Relaxed structures: ScZrRh2

In ScZrRh2, one Zr atom in 8 was replaced by Nb, In or Hf. All runs used one cell of 32 atoms, in which the atoms and the lattice relaxed.

ScZrRh2 (Fm-3m), relaxed in r2SCAN:
{"group": "Fm-3m", "cell": {"a": 6.498}, "sites": [["Rh", "8c", 0.25, 0.25, 0.25], ["Sc", "4a", 0, 0, 0], ["Zr", "4b", 0, 0, 0.5]]}

ScZrRh2 (Fm-3m), relaxed in r2SCAN+D3(BJ)-ATM+SOC:
{"group": "Fm-3m", "cell": {"a": 6.481}, "sites": [["Rh", "8c", 0.25, 0.25, 0.25], ["Sc", "4a", 0, 0, 0], ["Zr", "4b", 0, 0, 0.5]]}

ScZrRh2 (Fm-3m), relaxed in HSE06:
{"group": "Fm-3m", "cell": {"a": 6.484}, "sites": [["Rh", "8c", 0.25, 0.25, 0.25], ["Sc", "4a", 0, 0, 0], ["Zr", "4b", 0, 0, 0.5]]}

Nb substituting for Zr in ScZrRh2 (Fm-3m), 1 in 8, relaxed in r2SCAN:
{"group": "Fm-3m", "cell": {"a": 12.972}, "sites": [["Nb", "4b", 0, 0, 0.5], ["Rh", "32f", 0.1226, 0.1226, 0.3774], ["Rh", "32f", 0.1254, 0.1254, 0.1254], ["Sc", "8c", 0.25, 0.25, 0.25], ["Sc", "24e", 0, 0, 0.2508], ["Zr", "4a", 0, 0, 0], ["Zr", "24d", 0, 0.25, 0.25]]}

Nb substituting for Zr in ScZrRh2 (Fm-3m), 1 in 8, relaxed in PBEsol:
{"group": "Fm-3m", "cell": {"a": 12.87}, "sites": [["Nb", "4b", 0, 0, 0.5], ["Rh", "32f", 0.1229, 0.1229, 0.3771], ["Rh", "32f", 0.1253, 0.1253, 0.1253], ["Sc", "8c", 0.25, 0.25, 0.25], ["Sc", "24e", 0, 0, 0.2508], ["Zr", "4a", 0, 0, 0], ["Zr", "24d", 0, 0.25, 0.25]]}

Nb substituting for Zr in ScZrRh2 (Fm-3m), 1 in 8, relaxed in r2SCAN+D3(BJ)-ATM+SOC:
{"group": "Fm-3m", "cell": {"a": 12.937}, "sites": [["Nb", "4b", 0, 0, 0.5], ["Rh", "32f", 0.1227, 0.1227, 0.3773], ["Rh", "32f", 0.1254, 0.1254, 0.1254], ["Sc", "8c", 0.25, 0.25, 0.25], ["Sc", "24e", 0, 0, 0.2508], ["Zr", "4a", 0, 0, 0], ["Zr", "24d", 0, 0.25, 0.25]]}

Nb substituting for Zr in ScZrRh2 (Fm-3m), 1 in 8, relaxed in HSE06:
{"group": "Fm-3m", "cell": {"a": 12.942}, "sites": [["Nb", "4b", 0, 0, 0.5], ["Rh", "32f", 0.1225, 0.1225, 0.3775], ["Rh", "32f", 0.1254, 0.1254, 0.1254], ["Sc", "8c", 0.25, 0.25, 0.25], ["Sc", "24e", 0, 0, 0.2509], ["Zr", "4a", 0, 0, 0], ["Zr", "24d", 0, 0.25, 0.25]]}

In substituting for Zr in ScZrRh2 (Fm-3m), 1 in 8, relaxed in r2SCAN:
{"group": "Fm-3m", "cell": {"a": 12.984}, "sites": [["In", "4b", 0, 0, 0.5], ["Rh", "32f", 0.1242, 0.1242, 0.1242], ["Rh", "32f", 0.1271, 0.1271, 0.3729], ["Sc", "8c", 0.25, 0.25, 0.25], ["Sc", "24e", 0, 0, 0.2549], ["Zr", "4a", 0, 0, 0], ["Zr", "24d", 0, 0.25, 0.25]]}

In substituting for Zr in ScZrRh2 (Fm-3m), 1 in 8, relaxed in PBEsol:
{"group": "Fm-3m", "cell": {"a": 12.882}, "sites": [["In", "4b", 0, 0, 0.5], ["Rh", "32f", 0.1243, 0.1243, 0.1243], ["Rh", "32f", 0.1269, 0.1269, 0.3731], ["Sc", "8c", 0.25, 0.25, 0.25], ["Sc", "24e", 0, 0, 0.2545], ["Zr", "4a", 0, 0, 0], ["Zr", "24d", 0, 0.25, 0.25]]}

In substituting for Zr in ScZrRh2 (Fm-3m), 1 in 8, relaxed in r2SCAN+D3(BJ)-ATM+SOC:
{"group": "Fm-3m", "cell": {"a": 12.948}, "sites": [["In", "4b", 0, 0, 0.5], ["Rh", "32f", 0.1241, 0.1241, 0.1241], ["Rh", "32f", 0.1271, 0.1271, 0.3729], ["Sc", "8c", 0.25, 0.25, 0.25], ["Sc", "24e", 0, 0, 0.2549], ["Zr", "4a", 0, 0, 0], ["Zr", "24d", 0, 0.25, 0.25]]}

In substituting for Zr in ScZrRh2 (Fm-3m), 1 in 8, relaxed in HSE06:
{"group": "Fm-3m", "cell": {"a": 12.954}, "sites": [["In", "4b", 0, 0, 0.5], ["Rh", "32f", 0.124, 0.124, 0.124], ["Rh", "32f", 0.1276, 0.1276, 0.3724], ["Sc", "8c", 0.25, 0.25, 0.25], ["Sc", "24e", 0, 0, 0.255], ["Zr", "4a", 0, 0, 0], ["Zr", "24d", 0, 0.25, 0.25]]}

Hf substituting for Zr in ScZrRh2 (Fm-3m), 1 in 8, relaxed in r2SCAN:
{"group": "Fm-3m", "cell": {"a": 12.988}, "sites": [["Hf", "4b", 0, 0, 0.5], ["Rh", "32f", 0.1242, 0.1242, 0.3758], ["Rh", "32f", 0.1251, 0.1251, 0.1251], ["Sc", "8c", 0.25, 0.25, 0.25], ["Sc", "24e", 0, 0, 0.2503], ["Zr", "4a", 0, 0, 0], ["Zr", "24d", 0, 0.25, 0.25]]}

Hf substituting for Zr in ScZrRh2 (Fm-3m), 1 in 8, relaxed in PBEsol:
{"group": "Fm-3m", "cell": {"a": 12.888}, "sites": [["Hf", "4b", 0, 0, 0.5], ["Rh", "32f", 0.1243, 0.1243, 0.3757], ["Rh", "32f", 0.1251, 0.1251, 0.1251], ["Sc", "8c", 0.25, 0.25, 0.25], ["Sc", "24e", 0, 0, 0.2502], ["Zr", "4a", 0, 0, 0], ["Zr", "24d", 0, 0.25, 0.25]]}

Hf substituting for Zr in ScZrRh2 (Fm-3m), 1 in 8, relaxed in r2SCAN+D3(BJ)-ATM+SOC:
{"group": "Fm-3m", "cell": {"a": 12.953}, "sites": [["Hf", "4b", 0, 0, 0.5], ["Rh", "32f", 0.1242, 0.1242, 0.3758], ["Rh", "32f", 0.1251, 0.1251, 0.1251], ["Sc", "8c", 0.25, 0.25, 0.25], ["Sc", "24e", 0, 0, 0.2503], ["Zr", "4a", 0, 0, 0], ["Zr", "24d", 0, 0.25, 0.25]]}

Hf substituting for Zr in ScZrRh2 (Fm-3m), 1 in 8, relaxed in HSE06:
{"group": "Fm-3m", "cell": {"a": 12.963}, "sites": [["Hf", "4b", 0, 0, 0.5], ["Rh", "32f", 0.1245, 0.1245, 0.3755], ["Rh", "32f", 0.1251, 0.1251, 0.1251], ["Sc", "8c", 0.25, 0.25, 0.25], ["Sc", "24e", 0, 0, 0.2502], ["Zr", "4a", 0, 0, 0], ["Zr", "24d", 0, 0.25, 0.25]]}
